Relaxed structures: Ba2ZrTiO6

One point defect at a time was put into Ba2ZrTiO6: Ba-on-Ti antisite; Li interstitial. The perfect cell has 40 atoms. Its lattice was held, and the atoms relaxed.

A neutral Ba-on-Ti antisite in Ba2ZrTiO6 (Fm-3m), 40-atom cell, relaxed in r2SCAN:
40
Lattice="-5.7916 0 5.7916 -5.7916 0 -5.7916 0 -8.1905 0" pbc="T T T"
Zr -5.897 -8.07 -2.988
O -5.849 -6.207 -2.942
Ba -2.967 -6.102 -2.925
Ba -5.8 -3.417 -2.888
O -4.779 -1.276 -1.87
O -7.321 -0.135 -1.457
O -4.306 -8.169 -1.396
O -4.298 -4.427 -1.388
O -7.335 -4.331 -1.387
O -10.119 -0.032 -1.418
O -1.473 -0.049 -1.393
Ba -5.835 -6.103 -0.057
Ti -8.732 -8.164 -0.03
O -2.895 -6.365 0.015
O -8.707 -6.322 -0.003
Ba -0.021 -6.053 0.022
Zr -8.714 -4.071 -0.013
Zr -2.941 -4.029 -0.032
O -8.711 -2.029 -0.013
O -2.95 -1.997 -0.041
Ti -2.829 -0.011 0.08
Ba -5.896 -2.048 0.248
O -1.561 -4.281 1.348
O -10.087 -4.326 1.367
O -1.5 -0.271 1.409
O -10.158 -0.138 1.379
O -7.284 -0.033 1.417
O -4.303 -0.05 1.437
O -7.197 -4.112 1.504
O -4.438 -4.086 1.501
Ba -8.453 -2.049 2.804
Zr -5.806 -8.114 2.895
O -5.804 -6.079 2.897
Ba -2.888 -6.054 2.888
Ti -5.81 -4.16 2.891
O -5.776 -2.084 2.926
Ba -3.107 -2.041 2.908
O -7.2 -4.086 4.263
O -4.426 -4.111 4.276
Ba -5.793 -2.042 5.595

A neutral Ba-on-Ti antisite in Ba2ZrTiO6 (Fm-3m), 40-atom cell, relaxed in PBEsol:
40
Lattice="-5.7574 0 5.7574 -5.7574 0 -5.7574 0 -8.1422 0" pbc="T T T"
Ba -5.779 -6.01 -5.733
Zr -5.861 -8.029 -2.97
O -5.815 -6.162 -2.93
Ba -2.953 -6.061 -2.911
Ba -5.766 -3.396 -2.87
O -4.748 -1.281 -1.855
O -4.28 -8.124 -1.387
O -4.281 -4.42 -1.387
O -7.284 -4.326 -1.384
O -7.277 -0.136 -1.447
O -1.462 -0.052 -1.384
O -10.059 -0.036 -1.409
Ba -5.803 -6.063 -0.06
Ti -8.678 -8.115 -0.028
O -8.655 -6.275 0.001
O -2.879 -6.316 0.015
Zr -8.663 -4.045 -0.014
Zr -2.926 -4.007 -0.033
O -8.656 -2.013 -0.013
O -2.937 -1.984 -0.046
Ti -2.814 -0.011 0.078
Ba -5.865 -2.03 0.251
O -1.546 -4.269 1.346
O -10.033 -4.314 1.367
O -1.491 -0.286 1.402
O -10.097 -0.144 1.372
O -4.277 -0.053 1.43
O -7.242 -0.035 1.408
O -7.156 -4.081 1.492
O -4.41 -4.055 1.489
Ba -8.4 -2.031 2.784
Zr -5.771 -8.06 2.879
O -5.769 -6.038 2.88
Ba -2.869 -6.012 2.87
Ti -5.776 -4.126 2.873
O -5.74 -2.071 2.911
Ba -3.09 -2.02 2.89
O -7.162 -4.057 4.239
O -4.396 -4.083 4.253
Ba -5.759 -2.021 5.561

A neutral Li interstitial in Ba2ZrTiO6 (Fm-3m), 40-atom cell, relaxed in r2SCAN:
{"group": "Cmmm", "cell": {"a": 11.583, "b": 11.583, "c": 8.191}, "sites": [["Ba", "4k", 0, 0, 0.2881], ["Ba", "4l", 0, 0.5, 0.2472], ["Ba", "8m", 0.25, 0.25, 0.2504], ["Li", "2a", 0, 0, 0], ["O", "8n", 0, 0.2503, 0.2574], ["O", "8o", 0.2497, 0.5, 0.2434], ["O", "8p", 0.1217, 0.116, 0], ["O", "8p", 0.1309, 0.3767, 0], ["O", "8q", 0.1204, 0.3719, 0.5], ["O", "8q", 0.1227, 0.1283, 0.5], ["Ti", "4g", 0.2497, 0, 0], ["Ti", "4j", 0, 0.254, 0.5], ["Zr", "4h", 0.2458, 0.5, 0.5], ["Zr", "4i", 0, 0.2503, 0]]}

A neutral Li interstitial in Ba2ZrTiO6 (Fm-3m), 40-atom cell, relaxed in PBEsol:
{"group": "Cmmm", "cell": {"a": 11.515, "b": 11.515, "c": 8.142}, "sites": [["Ba", "4k", 0, 0, 0.2891], ["Ba", "4l", 0, 0.5, 0.2472], ["Ba", "8m", 0.25, 0.25, 0.2503], ["Li", "2a", 0, 0, 0], ["O", "8n", 0, 0.2501, 0.2575], ["O", "8o", 0.2497, 0.5, 0.2434], ["O", "8p", 0.1223, 0.1164, 0], ["O", "8p", 0.1308, 0.3768, 0], ["O", "8q", 0.1205, 0.3717, 0.5], ["O", "8q", 0.1226, 0.1282, 0.5], ["Ti", "4g", 0.2497, 0, 0], ["Ti", "4j", 0, 0.2538, 0.5], ["Zr", "4h", 0.2457, 0.5, 0.5], ["Zr", "4i", 0, 0.2502, 0]]}
